Relaxed structures: Ga2AlPAs2

The amount of Cd in strained Ga2AlPAs2 was varied, by putting it in place of one Al atom in cells of 36 and 24 atoms. In each cell the atoms and the lattice normal to the strained plane relaxed.

Ga2AlPAs2 (Cm), under -1% of biaxial strain in the (001) plane (on the ordered crystal's own axes), relaxed in PBEsol (VASP):
{"group": "Cm", "cell": {"a": 12.985, "b": 3.916, "c": 5.629, "beta": 115.09}, "sites": [["Al", "2a", 0.3292, 0, 0.3344], ["As", "2a", 0.0005, 0.5, 0.7507], ["As", "2a", 0.3322, 0.5, 0.0803], ["Ga", "2a", 0.0053, 0, 0.0114], ["Ga", "2a", 0.1667, 0.5, 0.6556], ["P", "2a", 0.1661, 0, 0.4176]]}

Cd substituting for Al in Ga2AlPAs2 (Cm), under -1% of biaxial strain in the (001) plane (on the ordered crystal's own axes), 16.7% Cd, relaxed in PBEsol (VASP):
36
Lattice="5.874 -4.1052 -5.1172 5.874 4.1052 5.1172 0 -4.7742 10.3127" pbc="T T T"
Ga 5.874 -4.055 -5.052
P 5.874 -2.943 -2.976
Ga 5.874 -6.471 0.1
As 3.841 -2.345 0.343
As 7.907 -2.345 0.343
Cd 5.874 -3.018 1.766
P 3.935 1.147 2.112
P 7.813 1.147 2.112
P 5.874 -5.449 2.199
Ga 1.981 0.601 3.334
Ga 9.767 0.601 3.334
Ga 3.936 -5.908 3.421
Ga 7.813 -5.908 3.421
Ga 5.874 0.616 3.384
As 1.963 -1.78 3.879
As 9.785 -1.78 3.879
As 5.874 -1.726 3.979
Ga 3.914 -2.32 5.252
Ga 7.834 -2.32 5.252
As 3.918 -4.748 5.584
As 7.83 -4.748 5.584
As 5.874 1.753 5.56
Al 5.874 -5.402 6.884
Al 3.903 1.093 6.865
Al 7.845 1.093 6.865
P 3.894 -1.221 7.333
P 7.855 -1.221 7.333
Ga 5.874 -1.791 8.512
As 1.955 -4.18 9.025
As 5.874 -4.177 9.007
As 9.793 -4.18 9.025
Ga 3.915 -4.735 10.346
Ga 7.833 -4.735 10.346
As 5.874 -0.677 10.687
Al 3.915 -1.304 12.004
Al 7.833 -1.304 12.004

Cd substituting for Al in Ga2AlPAs2 (Cm), under -1% of biaxial strain in the (001) plane (on the ordered crystal's own axes), 25% Cd, relaxed in PBEsol (VASP):
24
Lattice="-3.916 2.3806 -5.1785 -3.916 -2.3806 5.1785 -3.916 10.6038 5.1156" pbc="T T T"
P -3.916 3.539 -3.017
Ga -5.9 2.955 -1.83
Ga -5.9 6.584 0.046
Ga -7.832 0.072 0.076
As -5.973 4.175 0.282
As -7.832 10.66 0.397
Al -7.832 3.472 1.733
Cd -3.916 3.473 1.723
Al -5.876 9.968 1.698
P -3.916 1.022 2.108
P -5.867 7.658 2.148
Ga -5.848 0.574 3.349
Ga -7.832 7.069 3.342
Ga -3.916 7.16 3.402
As -9.778 11.184 3.836
As -5.886 11.184 3.836
As -7.832 4.697 3.868
As -3.916 4.819 3.917
Ga -5.848 4.203 5.225
Ga -7.832 10.561 5.171
As -5.775 1.794 5.46
As -7.832 8.162 5.528
Al -5.872 7.588 6.877
P -5.881 5.277 7.326
